Crystal record: AgAsS2 (R-3m)

This crystal was built from AgBiS2 (P-3m1) by replacing Bi by As.

The geometry is from PBE (GPAW, 550 eV cutoff) under symmetry constraints. Single-point runs followed with the hybrid PBE0@PBE (GPAW). Values from the machine-learned potential PET-MAD-S 1.6 follow a separate relaxation.

Computing times, on virtual CPUs of a shared server
Method | k-points | One run
PBE (GPAW) | 9×9×9 | 2.1 min on 2 CPUs
TPSS (VASP) | 9×9×9 | not given
PBE0@PBE (GPAW) | 5×5×5 | 3.6 min on 2 CPUs
PET-MAD-S 1.6 | n/a | under 1 s on 1 CPU
One run is the wall time to compute the 4-atom cell from scratch, at fixed geometry with those k-points, plus any analysis of its bands, orbitals and charges, which differs between methods.

A machine-learned potential finds that this structure, once disturbed, distorts and gains at least 69 meV per atom. The formation energy's elemental references include the S8 molecule.

Property | Method and value
Band gap (eV) | PBE gives 0.23, PBE0@PBE gives 1.49
Formation energy (eV/atom) | PBE gives −0.042, PET-MAD-S 1.6 gives −0.088
Volume per atom (Å³) | PBE gives 19.25, PET-MAD-S 1.6 gives 19.11
Bulk modulus (GPa) | PET-MAD-S 1.6 gives 73
Shear modulus (GPa) | PET-MAD-S 1.6 gives 20
Debye temperature from elasticity (K) | PET-MAD-S 1.6 gives 241

Local-orbital LDA in the program CP2K disagrees on the bulk modulus, giving 95 GPa.

At 0 K, PBE finds it unstable, with imaginary vibration at the zone centre (down to 37i cm⁻¹), though local-orbital LDA in the program CP2K finds no imaginary vibration at the zone centre.

The crystal is trigonal (R-3m). Its primitive cell in extended XYZ format, in Å:
4
Lattice="1.8724 3.2431 0 3.7448 0 0 0 2.1621 -6.34" pbc="T T T"
S 3.745 2.162 -1.701
S 1.872 3.243 -4.639
Ag 0 0 0
As 1.872 1.081 -3.17

Ag has 6 S at 2.75 Å; As has 6 S at 2.61 Å.